Computed properties of NaBiTe2 (Fdd2)

This crystal was derived from NaBiS2 (P4/mmm) by replacing S by Te, then relaxing it anew from a structure of space group Fdd2.

Method
r2SCAN: meta-GGA DFT (VASP), gave the structure
HSE06: hybrid DFT (VASP), at the r2SCAN geometry
PBEsol: plane-wave DFT (VASP), relaxed for itself

Computing times, on virtual CPUs of a shared server
Method | k-points | One run
r2SCAN (VASP) | 5×5×5 | not given
r2SCAN (GPAW) | 5×5×5 | 10 min on 8 CPUs
PBEsol (VASP) | 5×5×5 | not given
LAK (VASP) | 5×5×5 | not given
HSE06 (VASP) | 3×3×3 | not given
One run is the wall time to compute the 8-atom cell from scratch, at fixed geometry with those k-points, plus any analysis of its bands, orbitals and charges, which differs between methods.

Spin-orbit coupling is left out of the properties listed below, though the crystal holds Bi and Te.

Properties
Property | Method and value
Band gap (eV) | r2SCAN gives 1.10, HSE06 gives 1.29, PBEsol gives 0.57
Formation energy (eV/atom) | r2SCAN gives −0.618, PBEsol gives −0.482
Volume per atom (Å³) | r2SCAN gives 33.57, PBEsol gives 31.78
Harmonic-mean electron mass (m_e) | r2SCAN gives 0.211, PBEsol gives 0.101

In r2SCAN the gap is indirect; the valence edge is mainly Te p; the conduction edge is mainly Bi p and Te p.

Stability
At 0 K, the machine-learned potential MACE-MPA-0 finds no imaginary vibration in a supercell of 64 atoms. In r2SCAN another structure, of space group R-3m, lies 33 meV/atom lower.

Structure
The crystal is orthorhombic (Fdd2). Its primitive cell in POSCAR format:
NaBiTe2
1.0
0 6.4887 4.6029
4.4965 0 4.6029
4.4965 6.4887 0
Na Te Bi
2 4 2
Direct
0.5078 0.5078 0.9922
0.2578 0.2578 0.7422
0.0023 0.5238 0.483
0.5238 0.0023 0.9909
0.2591 0.767 0.7262
0.767 0.2591 0.2477
0.7231 0.7231 0.2769
0.9731 0.9731 0.5269